Computed properties of CuRh3 (Pm-3m)

This crystal was modelled from Rh (Fm-3m) by replacing 25% of the Rh by Cu in an ordered pattern.

Method
VASP relaxed the cell in PBEsol, with PBE PAW potentials (Cu, Rh_pv), a 500 eV cutoff, Gaussian smearing of 0.1 eV. A copy was also relaxed with the machine-learned potential PET-MAD-S 1.6.

Computing times, on virtual CPUs of a shared server
Method | k-points | One run
PBEsol (VASP) | 9×9×9 | 18 s on 1 CPU
PET-MAD-S 1.6 | n/a | under 1 s on 1 CPU
One run is the wall time to compute the 4-atom cell from scratch, at fixed geometry with those k-points, plus any analysis of its bands, orbitals and charges, which differs between methods.

The plasma energy is the unscreened one, from the bands' slopes on the Fermi surface, which was sampled on a fine grid of its own, and not on the k-mesh. It is not the plasmon's energy, which is shifted by transitions between bands. Among metals that have been measured, Drude fits to optical data mostly come within 10% of such values for simple and noble metals. They are up to about 40% lower for transition metals and their compounds, and lower still for strongly correlated ones. The product ρλ of resistivity and mean free path follows from the Fermi surface alone, which was sampled on a fine grid of its own, and not on the k-mesh. It assumes one mean free path λ for all electrons, and gives neither ρ nor λ by itself. The smaller it is, the less resistivity a thin film's or wire's surfaces add. As a guide to real films it is rough: among metals that have been measured, fits to resistivity against thickness match it for some, and are larger for most, at times tenfold.

Structure
The crystal is cubic (Pm-3m). Its primitive cell in extended XYZ format, in Å:
4
Lattice="0 3.7428 0 0 0 3.7428 3.7428 0 0" pbc="T T T"
Cu 0 0 0
Rh 1.871 0 1.871
Rh 1.871 1.871 0
Rh 0 1.871 1.871

Properties
Property | PBEsol | PET-MAD-S 1.6
Formation energy (eV/atom) | 0.118 | 0.083
Volume per atom (Å³) | 13.11 | 13.33
Drude plasma energy (mean over directions), in eV | 6.26 | n/a
Resistivity times mean free path, ρλ (mean over directions), in 10⁻¹⁶ Ω m² | 4.80 | n/a

It has no band gap in PBEsol, and the states at the Fermi level are mainly Rh d.

Stability
At 0 K, PBEsol finds no imaginary vibration at the zone centre. In PBEsol it is unstable against its elements.